Relaxed structures: Ag3Zn

Films of Ag3Zn with (111) faces were cut to different thicknesses. Each has the bulk's composition, and bare surfaces. The in-plane lattice was held at the bulk's, and all atoms relaxed.

The (111) surface of Ag3Zn (Pm-3m), 4.6 Å film, relaxed in PBEsol (VASP):
8
Lattice="5.6558 0 0 -2.8279 4.898 0 0 0 15.309" pbc="T T F"
Ag 0 1.637 6.475
Ag -1.41 4.08 6.475
Ag 1.41 4.08 6.475
Zn 2.828 1.633 6.581
Zn 0 3.265 8.728
Ag 1.418 0.818 8.834
Ag 4.238 0.818 8.834
Ag 2.828 3.261 8.834

The (111) surface of Ag3Zn (Pm-3m), 11.5 Å film, relaxed in PBEsol (VASP):
20
Lattice="5.6558 0 0 -2.8279 4.898 0 0 0 22.2359" pbc="T T F"
Ag 0 1.645 6.5
Zn 2.828 1.633 6.513
Ag -1.403 4.075 6.5
Ag 1.403 4.075 6.5
Ag 1.411 0.814 8.818
Ag 4.245 0.814 8.818
Zn 0 3.265 8.813
Ag 2.828 3.269 8.818
Zn 0 0 11.118
Ag 2.828 0 11.118
Ag -1.414 2.449 11.118
Ag 1.414 2.449 11.118
Ag 0 1.629 13.418
Zn 2.828 1.633 13.423
Ag -1.417 4.084 13.418
Ag 1.417 4.084 13.418
Ag 1.425 0.823 15.736
Ag 4.231 0.823 15.736
Zn 0 3.265 15.723
Ag 2.828 3.253 15.736
